Relaxed structures: FeGaO2Cl2

In a sheet of FeGaO2Cl2, every Cl atom was replaced by Br or I. Each began in the structure of FeGaO2Cl2, and the atoms and the in-plane lattice relaxed within its symmetry.

A sheet of FeGaO2Cl2, spin-polarized, relaxed in PBEsol (VASP):
12
Lattice="3.6898 -3.2903 0 3.6898 3.2903 0 0 0 18.2612" pbc="T T F"
Cl 1.845 -1.645 6.491
Cl 1.845 1.645 6.491
Ga 1.845 0 8.159
Ga 5.535 0 8.159
O 0 0 8.675
O 3.69 0 8.675
O 1.845 -1.645 9.484
O 1.845 1.645 9.484
Fe 3.69 -1.645 10.015
Fe 3.69 1.645 10.015
Cl 0 0 11.674
Cl 3.69 0 11.674

A sheet of FeGaO2Br2, spin-polarized, relaxed in PBEsol (VASP):
12
Lattice="3.6931 -3.4122 0 3.6931 3.4122 0 0 0 18.3041" pbc="T T F"
Br 1.847 -1.706 6.43
Br 1.847 1.706 6.43
Ga 1.847 0 8.247
Ga 5.54 0 8.247
O 0 0 8.794
O 3.693 0 8.794
O 1.847 -1.706 9.516
O 1.847 1.706 9.516
Fe 3.693 -1.706 10.052
Fe 3.693 1.706 10.052
Br 0 0 11.876
Br 3.693 0 11.876

A sheet of FeGaO2I2, spin-polarized, unstable to distortion according to a learned potential, relaxed in PBEsol (VASP):
12
Lattice="3.7247 -3.5987 0 3.7247 3.5987 0 0 0 18.4992" pbc="T T F"
I 1.862 -1.799 6.368
I 1.862 1.799 6.368
Ga 1.862 0 8.382
Ga 5.587 0 8.382
O 0 0 8.962
O 3.725 0 8.962
O 1.862 -1.799 9.567
O 1.862 1.799 9.567
Fe 3.725 -1.799 10.089
Fe 3.725 1.799 10.089
I 0 0 12.132
I 3.725 0 12.132

A sheet of FeGaO2Br2, held on the lattice of FeGaO2Cl2, spin-polarized, relaxed in PBEsol (VASP):
12
Lattice="3.6898 -3.2904 0 3.6898 3.2904 0 0 0 18.2612" pbc="T T F"
Br 1.845 -1.645 6.32
Br 1.845 1.645 6.32
Ga 1.845 0 8.164
Ga 5.535 0 8.164
O 0 0 8.702
O 3.69 0 8.702
O 1.845 -1.645 9.46
O 1.845 1.645 9.46
Fe 3.69 -1.645 9.998
Fe 3.69 1.645 9.998
Br 0 0 11.855
Br 3.69 0 11.855
